Mg4CdSe5 (R3m)

The starting structure is that of CdZn4Se5 (R3m), with Zn replaced by Mg.

PBE: plane-wave DFT (VASP), gave the structure
PET-MAD-S 1.6: machine-learned potential, relaxed for itself
LAK: meta-GGA DFT (VASP), at the PBE geometry

Computing times, on virtual CPUs of a shared server
Method | k-points | One run
PBE (VASP) | 7×7×7 | 3.9 min on 2 CPUs
LAK (VASP) | 7×7×7 | 20 min on 4 CPUs
PET-MAD-S 1.6 | n/a | under 1 s on 1 CPU
One run is the wall time to compute the 10-atom cell from scratch, at fixed geometry with those k-points, plus any analysis of its bands, orbitals and charges, which differs between methods.

data_Mg4CdSe5
_symmetry_space_group_name_H-M 'R3m'
_symmetry_Int_Tables_number 160
_cell_length_a 4.269
_cell_length_b 4.269
_cell_length_c 52.215
_cell_angle_alpha 90
_cell_angle_beta 90
_cell_angle_gamma 120
loop_
_atom_site_label
_atom_site_fract_x
_atom_site_fract_y
_atom_site_fract_z
Mg1 0 0 0.4011
Mg2 0 0 0.8003
Mg3 0 0 0.1995
Mg4 0 0 0.5986
Se1 0 0 0.0519
Se2 0 0 0.4508
Se3 0 0 0.85
Se4 0 0 0.2492
Se5 0 0 0.6482
Cd1 0 0 0.0006

Mg has 4 Se at 2.59 to 2.61 Å; Cd has 4 Se at 2.66 to 2.68 Å.

At 0 K, PBE finds no imaginary vibration at the zone centre.

Band gap (eV): PBE gives 1.63, LAK gives 2.52
Formation energy (eV/atom): PBE gives −1.125, PET-MAD-S 1.6 gives −1.330
Volume per atom (Å³): PBE gives 27.47, PET-MAD-S 1.6 gives 26.87
Bulk modulus (GPa): PBE gives 45, PET-MAD-S 1.6 gives 48
Harmonic-mean electron mass (m_e): PBE gives 0.168
Harmonic-mean hole mass (m_e): PBE gives 0.48
Shear modulus (GPa): PBE gives 16, PET-MAD-S 1.6 gives 17
Debye temperature from elasticity (K): PBE gives 232, PET-MAD-S 1.6 gives 240

In PBE the gap is direct; the valence edge is mainly Se p; the conduction edge is mainly Se s and Cd s.